Relaxed structures: MgBi2O6

In MgBi2O6, one Bi atom in 8 was replaced by Sb or W. All runs used one cell of 36 atoms, in which the atoms and the lattice relaxed.

MgBi2O6 (P42/mnm), relaxed in SOGGA11 (VASP):
{"group": "P4_2/mnm", "cell": {"a": 4.969, "c": 9.692}, "sites": [["Bi", "4e", 0, 0, 0.3317], ["Mg", "2a", 0, 0, 0], ["O", "4f", 0.1914, 0.8086, 0.5], ["O", "8j", 0.1935, 0.8065, 0.1672]]}

MgBi2O6 (P42/mnm), relaxed in r2SCAN+D3(BJ)-ATM (our DFT code):
{"group": "P4_2/mnm", "cell": {"a": 4.83, "c": 9.746}, "sites": [["Bi", "4e", 0, 0, 0.3331], ["Mg", "2a", 0, 0, 0], ["O", "4f", 0.1968, 0.8032, 0.5], ["O", "8j", 0.1925, 0.8075, 0.1655]]}

MgBi2O6 (P42/mnm), relaxed in HISS+SOC (our DFT code):
{"group": "P4_2/mnm", "cell": {"a": 4.791, "c": 9.601}, "sites": [["Bi", "4e", 0, 0, 0.3328], ["Mg", "2a", 0, 0, 0], ["O", "4f", 0.1933, 0.8067, 0.5], ["O", "8j", 0.1947, 0.8053, 0.1683]]}

MgBi2O6 (P42/mnm), relaxed in WC (SIESTA):
{"group": "P4_2/mnm", "cell": {"a": 4.893, "c": 10.038}, "sites": [["Bi", "4e", 0, 0, 0.3335], ["Mg", "2a", 0, 0, 0], ["O", "4f", 0.1989, 0.8011, 0.5], ["O", "8j", 0.1891, 0.8109, 0.1632]]}

Sb substituting for Bi in MgBi2O6 (P42/mnm), 1 in 8, relaxed in r2SCAN (our DFT code):
36
Lattice="-4.8255 4.8255 0 -4.8162 -4.8162 0 4.8208 -0.0046 9.6999" pbc="T T T"
O -3.357 -3.357 0.012
O -6.283 -1.457 0.018
O -1.459 -1.459 0.012
Mg 0 0 0.047
O -3.359 1.466 0.018
Bi -2.408 -2.408 1.648
O -3.891 -0.926 1.607
O -5.751 0.935 1.607
Bi -2.413 2.413 1.645
O -0.908 0.908 1.699
O -3.918 3.918 1.699
O -3.384 -3.384 3.245
O -1.432 -1.432 3.245
Bi -4.821 0.005 3.233
Sb 0 0 3.218
O -6.296 -1.471 3.256
O -3.345 1.48 3.256
O 0.924 -0.924 4.743
O -0.924 0.924 4.743
Mg -2.408 -2.408 4.829
Mg -2.413 2.413 4.839
O -3.868 -0.948 4.851
O -5.773 0.957 4.851
O -1.482 -1.482 6.442
Bi 0 0 6.417
O -3.338 1.488 6.445
O 1.482 1.482 6.442
O -1.488 3.338 6.445
Bi -4.821 0.005 6.476
O -0.925 -3.892 8.111
Bi -2.408 -2.408 8.082
O -3.892 -0.925 8.111
O 0.927 -0.927 8.066
O -0.927 0.927 8.066
Bi -2.413 2.413 8.087
Mg 0 0 9.686

Sb substituting for Bi in MgBi2O6 (P42/mnm), 1 in 8, relaxed in PBEsol (our DFT code):
36
Lattice="-4.8341 4.8341 0 -4.8248 -4.8248 0 4.8295 -0.0047 9.7456" pbc="T T T"
O -3.365 -3.365 0.012
O -6.291 -1.457 0.018
O -1.459 -1.459 0.012
Mg 0 0 0.046
O -3.367 1.467 0.018
O -3.901 -0.924 1.609
O -5.758 0.933 1.609
Bi -2.412 -2.412 1.654
O -0.906 0.906 1.7
Bi -2.417 2.417 1.651
O -3.928 3.928 1.7
Sb 0 0 3.235
O -3.387 -3.387 3.267
O -6.311 -1.477 3.276
O -1.438 -1.438 3.267
Bi -4.829 0.005 3.25
O -3.348 1.486 3.276
O 0.928 -0.928 4.766
O -0.928 0.928 4.766
Mg -2.412 -2.412 4.851
O -3.873 -0.952 4.875
O -5.786 0.961 4.875
Mg -2.417 2.417 4.863
Bi 0 0 6.447
O -1.488 -1.488 6.467
Bi -4.829 0.005 6.505
O -3.341 1.494 6.471
O 1.488 1.488 6.467
O -1.494 3.341 6.471
Bi -2.412 -2.412 8.122
O 0.925 -0.925 8.11
O -0.925 0.925 8.11
Bi -2.417 2.417 8.126
O -0.923 -3.902 8.155
O -3.902 -0.923 8.155
Mg 0 0 9.732

Sb substituting for Bi in MgBi2O6 (P42/mnm), 1 in 8, relaxed in SOGGA11 (VASP):
36
Lattice="-4.949 4.949 0 -4.9336 -4.9336 0 4.9413 -0.0077 9.6416" pbc="T T T"
O -3.416 -3.416 0.009
O -6.461 -1.512 0.016
O -1.518 -1.518 0.009
Mg 0 0 0.048
O -3.421 1.528 0.016
Bi -2.467 -2.467 1.645
O -3.981 -0.952 1.614
O -5.901 0.968 1.614
Bi -2.475 2.475 1.644
O -0.938 0.938 1.695
O -4.011 4.011 1.695
O -3.468 -3.468 3.211
O -6.448 -1.499 3.221
O -1.466 -1.466 3.211
Bi -4.941 0.008 3.203
Sb 0 0 3.19
O -3.434 1.515 3.221
O 0.927 -0.927 4.725
O -0.927 0.927 4.725
Mg -2.467 -2.467 4.808
O -3.989 -0.945 4.823
O -5.894 0.96 4.823
Mg -2.475 2.475 4.807
O -1.513 -1.513 6.42
Bi 0 0 6.393
O -3.428 1.521 6.421
O 1.513 1.513 6.42
O -1.521 3.428 6.421
Bi -4.941 0.008 6.45
O -0.951 -3.982 8.047
Bi -2.467 -2.467 8.022
O -3.982 -0.951 8.047
O 0.956 -0.956 8.002
O -0.956 0.956 8.002
Bi -2.475 2.475 8.024
Mg 0 0 9.626

Sb substituting for Bi in MgBi2O6 (P42/mnm), 1 in 8, relaxed in r2SCAN+D3(BJ)-ATM (our DFT code):
36
Lattice="-4.8122 4.8122 0 -4.8032 -4.8032 0 4.8077 -0.0045 9.6848" pbc="T T T"
O -3.35 -3.35 0.012
O -6.264 -1.452 0.018
O -1.453 -1.453 0.012
Mg 0 0 0.047
O -3.352 1.461 0.018
Bi -2.402 -2.402 1.645
O -3.88 -0.923 1.603
O -5.735 0.932 1.603
Bi -2.406 2.406 1.641
O -0.906 0.906 1.694
O -3.907 3.907 1.694
O -3.375 -3.375 3.242
O -1.428 -1.428 3.242
Bi -4.808 0.004 3.229
Sb 0 0 3.214
O -6.28 -1.467 3.252
O -3.336 1.476 3.252
O 0.923 -0.923 4.736
O -0.923 0.923 4.736
Mg -2.402 -2.402 4.821
O -3.856 -0.947 4.844
O -5.759 0.956 4.844
Mg -2.406 2.406 4.832
O -1.478 -1.478 6.431
Bi 0 0 6.406
O -3.329 1.484 6.433
O 1.478 1.478 6.431
O -1.484 3.329 6.433
Bi -4.808 0.004 6.465
O -0.922 -3.881 8.1
Bi -2.402 -2.402 8.07
O -3.881 -0.922 8.1
O 0.924 -0.924 8.055
O -0.924 0.924 8.055
Bi -2.406 2.406 8.075
Mg 0 0 9.671

Sb substituting for Bi in MgBi2O6 (P42/mnm), 1 in 8, relaxed in HSE06 (our DFT code):
36
Lattice="-4.8143 4.8143 0 -4.8052 -4.8052 0 4.8098 -0.0045 9.6281" pbc="T T T"
O -3.34 -3.34 0.01
O -6.278 -1.464 0.017
O -1.466 -1.466 0.01
Mg 0 0 0.043
O -3.342 1.473 0.017
Bi -2.403 -2.403 1.636
O -3.877 -0.929 1.609
O -5.743 0.938 1.609
Bi -2.407 2.407 1.633
O -0.912 0.912 1.691
O -3.902 3.902 1.691
O -3.377 -3.377 3.207
O -6.278 -1.464 3.218
O -1.429 -1.429 3.207
Bi -4.81 0.005 3.207
Sb 0 0 3.193
O -3.342 1.473 3.218
O 0.913 -0.913 4.717
O -0.913 0.913 4.717
Mg -2.403 -2.403 4.797
O -3.87 -0.936 4.816
O -5.75 0.945 4.816
Mg -2.407 2.407 4.803
O -1.473 -1.473 6.41
Bi -4.81 0.005 6.43
Bi 0 0 6.374
O -3.335 1.479 6.411
O 1.473 1.473 6.41
O -1.479 3.335 6.411
O -0.928 -3.878 8.037
Bi -2.403 -2.403 8.02
O -3.878 -0.928 8.037
O 0.93 -0.93 7.994
O -0.93 0.93 7.994
Bi -2.407 2.407 8.024
Mg 0 0 9.615

Sb substituting for Bi in MgBi2O6 (P42/mnm), 1 in 8, relaxed in HISS+SOC (our DFT code):
36
Lattice="-4.7742 4.7742 0 -4.7661 -4.7661 0 4.7702 -0.0041 9.5498" pbc="T T T"
O -3.307 -3.307 0.01
O -6.231 -1.457 0.017
O -1.459 -1.459 0.01
Mg 0 0 0.041
O -3.309 1.465 0.017
Bi -2.383 -2.383 1.622
O -3.839 -0.927 1.607
O -5.701 0.935 1.607
Bi -2.387 2.387 1.619
O -0.911 0.911 1.686
O -3.863 3.863 1.686
O -3.352 -3.352 3.168
O -6.222 -1.447 3.179
O -1.414 -1.414 3.168
Bi -4.77 0.004 3.181
Sb 0 0 3.166
O -3.319 1.455 3.179
O 0.902 -0.902 4.683
O -0.902 0.902 4.683
Mg -2.383 -2.383 4.76
O -3.843 -0.923 4.777
O -5.698 0.932 4.777
Mg -2.387 2.387 4.765
Bi 0 0 6.323
O -1.456 -1.456 6.37
Bi -4.77 0.004 6.378
O -3.313 1.461 6.371
O 1.456 1.456 6.37
O -1.461 3.313 6.371
O 0.927 -0.927 7.917
O -0.927 0.927 7.917
O -0.926 -3.84 7.959
Bi -2.383 -2.383 7.955
O -3.84 -0.926 7.959
Bi -2.387 2.387 7.959
Mg 0 0 9.537

Sb substituting for Bi in MgBi2O6 (P42/mnm), 1 in 8, relaxed in WC (SIESTA):
36
Lattice="-4.8759 4.8759 0 -4.8658 -4.8658 0 4.8708 -0.0051 9.9676" pbc="T T T"
O -3.403 -3.403 0.013
O -6.336 -1.46 0.018
O -1.463 -1.463 0.013
Mg 0 0 0.05
O -3.406 1.47 0.018
O -3.948 -0.918 1.627
O -5.794 0.928 1.627
Bi -2.433 -2.433 1.69
O -0.9 0.9 1.722
Bi -2.438 2.438 1.686
O -3.976 3.976 1.722
Bi -4.871 0.005 3.327
Sb 0 0 3.311
O -3.405 -3.405 3.362
O -6.378 -1.502 3.371
O -1.461 -1.461 3.362
O -3.364 1.512 3.371
O 0.946 -0.946 4.868
O -0.946 0.946 4.868
Mg -2.433 -2.433 4.958
O -3.897 -0.969 4.986
O -5.845 0.979 4.986
Mg -2.438 2.438 4.976
O -1.514 -1.514 6.594
Bi 0 0 6.585
O -3.356 1.52 6.601
O 1.514 1.514 6.594
O -1.52 3.356 6.601
Bi -4.871 0.005 6.651
Bi -2.433 -2.433 8.31
O 0.919 -0.919 8.31
O -0.919 0.919 8.31
Bi -2.438 2.438 8.316
O -0.917 -3.949 8.361
O -3.949 -0.917 8.361
Mg 0 0 9.953

W substituting for Bi in MgBi2O6 (P42/mnm), 1 in 8, relaxed in r2SCAN (our DFT code):
36
Lattice="-4.8387 4.8387 0 -4.8178 -4.8178 0 4.8282 -0.0104 9.7466" pbc="T T T"
O -3.365 -3.365 0.038
O -6.291 -1.452 0.039
O -1.453 -1.453 0.038
Mg -4.828 0.01 0.016
O -3.366 1.473 0.039
Mg 0 0 0.052
O -3.891 -0.926 1.638
O -5.765 0.947 1.638
Bi -2.409 -2.409 1.65
Bi -2.419 2.419 1.658
O -0.897 0.897 1.758
O -3.941 3.941 1.758
O -3.411 -3.411 3.242
O -1.407 -1.407 3.242
W 0 0 3.239
O -6.302 -1.464 3.265
Bi -4.828 0.01 3.259
O -3.354 1.485 3.265
O 0.918 -0.918 4.586
O -0.918 0.918 4.586
Mg -2.409 -2.409 4.841
Mg -2.419 2.419 4.845
O -3.871 -0.947 4.87
O -5.785 0.967 4.87
O -1.492 -1.492 6.464
Bi -4.828 0.01 6.511
Bi 0 0 6.494
O -3.34 1.499 6.465
O 1.492 1.492 6.464
O -1.499 3.34 6.465
Bi -2.409 -2.409 8.132
Bi -2.419 2.419 8.141
O -0.917 -3.901 8.153
O -3.901 -0.917 8.153
O 0.944 -0.944 8.159
O -0.944 0.944 8.159

W substituting for Bi in MgBi2O6 (P42/mnm), 1 in 8, relaxed in PBEsol (our DFT code):
36
Lattice="-4.8471 4.8471 0 -4.8222 -4.8222 0 4.8347 -0.0124 9.7719" pbc="T T T"
O -3.371 -3.371 0.038
O -1.451 -1.451 0.038
O -6.296 -1.449 0.037
Mg -4.835 0.012 0.012
O -3.373 1.474 0.037
Mg 0 0 0.054
O -3.899 -0.923 1.636
O -5.77 0.948 1.636
Bi -2.411 -2.411 1.657
Bi -2.424 2.424 1.661
O -0.895 0.895 1.771
O -3.952 3.952 1.771
W 0 0 3.246
O -3.416 -3.416 3.258
O -6.314 -1.467 3.28
O -1.406 -1.406 3.258
Bi -4.835 0.012 3.268
O -3.356 1.491 3.28
O 0.919 -0.919 4.603
O -0.919 0.919 4.603
Mg -2.411 -2.411 4.847
O -3.874 -0.949 4.884
O -5.796 0.973 4.884
Mg -2.424 2.424 4.861
O -1.496 -1.496 6.471
Bi -4.835 0.012 6.528
Bi 0 0 6.502
O -3.342 1.505 6.479
O 1.496 1.496 6.471
O -1.505 3.342 6.479
O -0.914 -3.908 8.182
Bi -2.411 -2.411 8.151
O -3.908 -0.914 8.182
O 0.941 -0.941 8.177
O -0.941 0.941 8.177
Bi -2.424 2.424 8.163

W substituting for Bi in MgBi2O6 (P42/mnm), 1 in 8, relaxed in SOGGA11 (VASP):
36
Lattice="-4.9799 4.9799 0 -4.93 -4.93 0 4.9549 -0.0249 9.6818" pbc="T T T"
O -3.425 -3.425 0.033
O -6.473 -1.493 0.044
O -1.505 -1.505 0.033
Mg -4.955 0.025 0.002
Mg 0 0 0.019
O -3.437 1.543 0.044
Bi -2.465 -2.465 1.643
O -3.981 -0.949 1.644
O -5.928 0.998 1.644
Bi -2.49 2.49 1.656
O -0.932 0.932 1.788
O -4.048 4.048 1.788
O -3.505 -3.505 3.205
O -6.463 -1.483 3.228
O -1.425 -1.425 3.205
Bi -4.955 0.025 3.226
W 0 0 3.188
O -3.447 1.533 3.228
O 0.908 -0.908 4.604
O -0.908 0.908 4.604
Mg -2.465 -2.465 4.832
O -3.995 -0.935 4.835
O -5.915 0.985 4.835
Mg -2.49 2.49 4.815
O -1.513 -1.513 6.435
Bi 0 0 6.447
O -3.44 1.54 6.431
O 1.513 1.513 6.435
O -1.54 3.44 6.431
Bi -4.955 0.025 6.477
O -0.937 -3.992 8.082
Bi -2.465 -2.465 8.059
O 0.98 -0.98 8.071
O -3.992 -0.937 8.082
O -0.98 0.98 8.071
Bi -2.49 2.49 8.064

W substituting for Bi in MgBi2O6 (P42/mnm), 1 in 8, relaxed in r2SCAN+D3(BJ)-ATM (our DFT code):
36
Lattice="-4.8243 4.8243 0 -4.8049 -4.8049 0 4.8146 -0.0097 9.7328" pbc="T T T"
O -3.358 -3.358 0.037
O -6.271 -1.447 0.038
O -1.447 -1.447 0.037
Mg -4.815 0.01 0.016
O -3.358 1.467 0.038
Mg 0 0 0.052
Bi -2.402 -2.402 1.647
O -3.881 -0.924 1.634
O -5.749 0.944 1.634
Bi -2.412 2.412 1.655
O -0.895 0.895 1.752
O -3.929 3.929 1.752
O -3.401 -3.401 3.239
O -1.404 -1.404 3.239
W 0 0 3.236
O -6.284 -1.46 3.263
Bi -4.815 0.01 3.255
O -3.345 1.479 3.263
O 0.918 -0.918 4.58
O -0.918 0.918 4.58
Mg -2.402 -2.402 4.833
Mg -2.412 2.412 4.839
O -3.858 -0.946 4.864
O -5.771 0.966 4.864
O -1.489 -1.489 6.454
Bi -4.815 0.01 6.501
Bi 0 0 6.485
O -3.33 1.495 6.455
O 1.489 1.489 6.454
O -1.495 3.33 6.455
O -0.915 -3.89 8.143
Bi -2.402 -2.402 8.122
O -3.89 -0.915 8.143
Bi -2.412 2.412 8.13
O 0.941 -0.941 8.15
O -0.941 0.941 8.15

W substituting for Bi in MgBi2O6 (P42/mnm), 1 in 8, relaxed in HSE06 (our DFT code):
36
Lattice="-4.8234 4.8234 0 -4.8095 -4.8095 0 4.8164 -0.007 9.6871" pbc="T T T"
O -3.349 -3.349 0.037
O -6.287 -1.463 0.038
O -1.461 -1.46 0.037
Mg -4.816 0.007 0.023
Mg 0 0 0.049
O -3.346 1.477 0.038
Bi -2.405 -2.405 1.639
O -3.878 -0.931 1.644
O -5.755 0.945 1.644
Bi -2.412 2.412 1.65
O -0.902 0.902 1.738
O -3.922 3.922 1.738
O -3.403 -3.403 3.202
O -6.283 -1.46 3.23
O -1.407 -1.407 3.202
Bi -4.816 0.007 3.239
W 0 0 3.218
O -3.35 1.474 3.23
O 0.913 -0.913 4.537
O -0.913 0.913 4.537
Mg -2.405 -2.405 4.818
O -3.873 -0.937 4.844
O -5.76 0.951 4.844
Mg -2.412 2.412 4.814
O -3.335 1.489 6.442
O -1.489 3.335 6.442
O -1.487 -1.487 6.451
Bi -4.816 0.007 6.476
Bi 0 0 6.472
O 1.487 1.487 6.451
O -0.921 -3.888 8.091
Bi -2.405 -2.405 8.089
O 0.951 -0.951 8.111
O -3.888 -0.921 8.091
O -0.951 0.951 8.111
Bi -2.412 2.412 8.093

W substituting for Bi in MgBi2O6 (P42/mnm), 1 in 8, relaxed in WC (SIESTA):
36
Lattice="-4.8794 4.8794 0 -4.8541 -4.8541 0 4.8667 -0.0127 9.9787" pbc="T T T"
O -3.402 -3.402 0.044
O -1.452 -1.452 0.044
O -6.328 -1.449 0.036
Mg -4.867 0.013 0.007
O -3.405 1.474 0.036
Mg 0 0 0.07
Bi -2.427 -2.427 1.703
O -3.94 -0.914 1.651
O -5.794 0.94 1.651
Bi -2.44 2.44 1.698
O -0.881 0.881 1.818
O -3.999 3.999 1.818
O -3.442 -3.442 3.35
O -1.413 -1.413 3.35
Bi -4.867 0.013 3.342
W 0 0 3.318
O -6.365 -1.486 3.375
O -3.368 1.511 3.375
O 0.93 -0.93 4.666
O -0.93 0.93 4.666
Mg -2.427 -2.427 4.931
O -3.889 -0.965 4.988
O -5.844 0.99 4.988
Mg -2.44 2.44 4.968
O -1.524 -1.524 6.579
Bi 0 0 6.616
O -3.35 1.529 6.601
O 1.524 1.524 6.579
O -1.529 3.35 6.601
Bi -4.867 0.013 6.663
Bi -2.427 -2.427 8.327
Bi -2.44 2.44 8.346
O -0.907 -3.948 8.378
O -3.948 -0.906 8.378
O 0.93 -0.93 8.36
O -0.93 0.93 8.36
